Relaxed structures: Sc3GeTe2

Films of Sc3GeTe2 with (010) faces were cut to different thicknesses. Each has the bulk's composition, and bare surfaces. Indices refer to the conventional cell of the ordered crystal (C2/c). The in-plane lattice was held at the bulk's, and all atoms relaxed.

The (010) surface of Sc3GeTe2 (C2/c), 6.0 Å film, relaxed in r2SCAN:
12
Lattice="7.0392 -0.0054 0 -2.4127 6.7218 0 0 0 17.2622" pbc="T T F"
Te 0.553 3.36 6.391
Ge 5.279 -0.004 6.668
Sc 3.09 1.525 6.718
Sc 5.056 5.188 6.718
Sc -0.603 1.68 8.631
Te 4.073 3.357 8.603
Sc 1.71 5.039 8.631
Te 1.76 -0.001 8.66
Sc 2.743 1.83 10.544
Sc -1.636 4.889 10.544
Ge 0.553 3.36 10.595
Te 5.279 -0.004 10.872

The (010) surface of Sc3GeTe2 (C2/c), 6.0 Å film, relaxed in PBEsol:
12
Lattice="6.9421 0.0023 0 -2.3721 6.6254 0 0 0 17.2622" pbc="T T F"
Te 0.549 3.313 6.397
Ge 5.207 0.002 6.659
Sc 2.991 1.517 6.733
Sc 5.05 5.112 6.733
Sc -0.593 1.656 8.631
Te 4.02 3.314 8.576
Sc 1.692 4.97 8.631
Te 1.736 0.001 8.687
Sc 2.765 1.798 10.53
Sc -1.666 4.829 10.53
Ge 0.549 3.313 10.603
Te 5.207 0.002 10.866

The (010) surface of Sc3GeTe2 (C2/c), 12.0 Å film, relaxed in r2SCAN:
24
Lattice="7.0392 -0.0054 0 -2.4127 6.7218 0 0 0 23.2792" pbc="T T F"
Te 0.553 3.36 6.263
Ge 5.279 -0.004 6.592
Sc 3.092 1.465 6.769
Sc 5.054 5.249 6.769
Sc -0.551 1.744 8.447
Sc 1.657 4.975 8.447
Te 4.073 3.357 8.601
Te 1.76 -0.001 8.769
Ge 0.553 3.36 10.493
Te 5.279 -0.004 10.562
Sc 2.852 1.895 10.841
Sc 5.294 4.819 10.841
Sc -0.667 1.898 12.438
Sc 1.774 4.821 12.438
Te 1.76 -0.001 12.717
Ge 4.073 3.357 12.786
Te 5.279 -0.004 14.51
Te 0.553 3.36 14.678
Sc 2.969 1.742 14.832
Sc 5.177 4.972 14.832
Sc -0.428 1.468 16.51
Sc 1.535 5.251 16.51
Ge 1.76 -0.001 16.688
Te 4.073 3.357 17.017

The (010) surface of Sc3GeTe2 (C2/c), 12.0 Å film, relaxed in PBEsol:
24
Lattice="6.9421 0.0023 0 -2.3721 6.6254 0 0 0 23.2792" pbc="T T F"
Te 0.549 3.313 6.305
Ge 5.207 0.002 6.642
Sc 2.996 1.464 6.836
Sc 5.045 5.165 6.836
Sc -0.544 1.718 8.485
Sc 1.643 4.909 8.485
Te 4.02 3.314 8.644
Te 1.736 0.001 8.848
Ge 0.549 3.313 10.491
Te 5.207 0.002 10.561
Sc 2.835 1.859 10.852
Sc 5.206 4.77 10.852
Sc -0.636 1.858 12.427
Sc 1.735 4.769 12.427
Te 1.736 0.001 12.718
Ge 4.02 3.314 12.789
Te 5.207 0.002 14.432
Te 0.549 3.313 14.635
Sc 2.927 1.719 14.794
Sc 5.114 4.91 14.794
Sc -0.475 1.462 16.443
Sc 1.574 5.164 16.443
Ge 1.736 0.001 16.637
Te 4.02 3.314 16.974

The (010) surface of Sc3GeTe2 (C2/c), 18.1 Å film, relaxed in r2SCAN:
36
Lattice="7.0392 -0.0054 0 -2.4127 6.7218 0 0 0 29.2962" pbc="T T F"
Te 0.553 3.36 6.233
Ge 5.279 -0.004 6.552
Sc 3.076 1.453 6.717
Sc 5.07 5.261 6.717
Sc -0.56 1.729 8.403
Sc 1.667 4.99 8.403
Te 4.073 3.357 8.526
Te 1.76 -0.001 8.729
Ge 0.553 3.36 10.466
Te 5.279 -0.004 10.564
Sc 2.861 1.905 10.753
Sc 5.285 4.809 10.753
Sc -0.663 1.926 12.435
Sc 1.77 4.793 12.435
Te 1.76 -0.001 12.616
Ge 4.073 3.357 12.705
Te 5.279 -0.004 14.559
Sc 2.916 1.678 14.648
Sc -1.81 5.041 14.648
Te 0.553 3.36 14.737
Ge 1.76 -0.001 16.591
Te 4.073 3.357 16.68
Sc 6.496 1.43 16.861
Sc 1.65 5.284 16.861
Sc 2.972 1.451 18.543
Sc -1.865 5.268 18.543
Te 0.553 3.36 18.732
Ge 5.279 -0.004 18.83
Te 4.073 3.357 20.567
Te 1.76 -0.001 20.771
Sc 6.393 1.626 20.893
Sc 1.753 5.087 20.893
Sc 2.757 1.903 22.579
Sc -1.65 4.816 22.579
Ge 0.553 3.36 22.744
Te 5.279 -0.004 23.063

The (010) surface of Sc3GeTe2 (C2/c), 18.1 Å film, relaxed in PBEsol:
36
Lattice="6.9421 0.0023 0 -2.3721 6.6254 0 0 0 29.2962" pbc="T T F"
Te 0.549 3.313 6.324
Ge 5.207 0.002 6.639
Sc 2.987 1.455 6.819
Sc 5.054 5.174 6.819
Sc -0.556 1.7 8.49
Sc 1.655 4.927 8.49
Te 4.02 3.314 8.606
Te 1.736 0.001 8.836
Ge 0.549 3.313 10.508
Te 5.207 0.002 10.613
Sc 2.845 1.871 10.799
Sc 5.196 4.758 10.799
Sc -0.631 1.888 12.473
Sc 1.73 4.739 12.473
Te 1.736 0.001 12.64
Ge 4.02 3.314 12.743
Te 5.207 0.002 14.541
Sc 2.878 1.658 14.648
Sc -1.779 4.969 14.648
Te 0.549 3.313 14.755
Ge 1.736 0.001 16.553
Te 4.02 3.314 16.657
Sc 6.387 1.428 16.823
Sc 1.654 5.201 16.823
Sc 2.911 1.444 18.497
Sc -1.812 5.183 18.497
Te 0.549 3.313 18.683
Ge 5.207 0.002 18.789
Te 4.02 3.314 20.46
Te 1.736 0.001 20.69
Sc 6.312 1.615 20.806
Sc 1.729 5.014 20.806
Sc 2.769 1.86 22.477
Sc -1.67 4.766 22.477
Ge 0.549 3.313 22.658
Te 5.207 0.002 22.972
